Relaxed structures: Si3GeSn2

One point defect at a time was put into Si3GeSn2: Si vacancy (next to 3 Ge and 1 Si); Sn-on-Ge antisite. The perfect cell has 24 atoms. Its lattice was held, and the atoms relaxed.

Si3GeSn2 (P3m1), relaxed in PBEsol (VASP):
{"group": "P3m1", "cell": {"a": 4.136, "c": 10.118}, "sites": [["Ge", "1a", 0, 0, 0.4922], ["Si", "1a", 0, 0, 0.7297], ["Si", "1c", "2/3", "1/3", 0.1891], ["Si", "1c", "2/3", "1/3", 0.4206], ["Sn", "1b", "1/3", "2/3", 0.0983], ["Sn", "1b", "1/3", "2/3", 0.8201]]}

A neutral Si vacancy (next to 3 Ge and 1 Si) in Si3GeSn2 (P3m1), 24-atom cell, relaxed in PBEsol (VASP):
{"group": "P3m1", "cell": {"a": 8.273, "c": 10.118}, "sites": [["Ge", "1c", "2/3", "1/3", 0.5138], ["Ge", "3d", 0.1638, 0.3276, 0.5247], ["Si", "1a", 0, 0, 0.6216], ["Si", "1c", "2/3", "1/3", 0.2729], ["Si", "3d", 0.0012, 0.5006, 0.5895], ["Si", "3d", 0.1638, 0.3276, 0.284], ["Si", "3d", 0.5011, 0.0021, 0.8217], ["Sn", "1b", "1/3", "2/3", 0.1982], ["Sn", "1b", "1/3", "2/3", 0.9132], ["Sn", "3d", 0.3019, 0.151, 0.8978], ["Sn", "3d", 0.3301, 0.165, 0.1826]]}

A neutral Sn-on-Ge antisite in Si3GeSn2 (P3m1), 24-atom cell, relaxed in PBEsol (VASP):
{"group": "P3m1", "cell": {"a": 8.273, "c": 10.118}, "sites": [["Ge", "3d", 0.3332, 0.1666, 0.5082], ["Si", "1b", "1/3", "2/3", 0.2553], ["Si", "1c", "2/3", "1/3", 0.5787], ["Si", "1c", "2/3", "1/3", 0.8084], ["Si", "3d", 0.1597, 0.3194, 0.5832], ["Si", "3d", 0.1647, 0.3294, 0.8139], ["Si", "3d", 0.334, 0.167, 0.2711], ["Sn", "1a", 0, 0, 0.1846], ["Sn", "1a", 0, 0, 0.9094], ["Sn", "1b", "1/3", "2/3", 0.5078], ["Sn", "3d", 0.5007, 0.0014, 0.8991], ["Sn", "3d", 0.5019, 0.0038, 0.1763]]}
